Fe6GaBi (P-6m2)

The starting structure is that of Fe3Sn (P6_3/mmc), with Sn replaced by equal parts of Ga and Bi in one ordered arrangement.

The DFT code relaxed the cell in PBEsol, with the DFT code's soft PAW datasets, plane waves to 420 eV, Gaussian smearing of 0.1 eV. A copy was also relaxed with r2SCAN.

Computing times, on virtual CPUs of a shared Intel Xeon (Granite Rapids) server
Method | k-points | One run
PBEsol | 8×8×8 | 3 min on 2 CPUs
r2SCAN | 8×8×8 | 89 s on 4 CPUs
One run is the wall time to compute the 8-atom cell from scratch, at fixed geometry with those k-points, plus any analysis of its bands, orbitals and charges, which differs between methods.

The density of states is a broadened average over interpolated bands, and can be 20% or more from the value at the Fermi level itself. The spins were started parallel.

Hexagonal, P-6m2 (No. 187), with a = 5.310 Å, c = 4.235 Å
Fe 3j (0.1590, 0.3181, 0), 3k (0.2989, 0.1495, 1/2)
Ga 1d (1/3, 2/3, 1/2)
Bi 1e (2/3, 1/3, 0)

In PBEsol it is unstable against its elements.

Formation energy (eV/atom): PBEsol gives 0.158, r2SCAN gives 0.166
Spin moment per atom (μB): PBEsol gives 1.66, r2SCAN gives 2.02
Volume per atom (Å³): PBEsol gives 12.93, r2SCAN gives 13.94
Density of states at E_F (states/eV per atom): PBEsol gives 0.69, r2SCAN gives 0.52

It has no band gap in PBEsol, and the states at the Fermi level are mainly Fe d.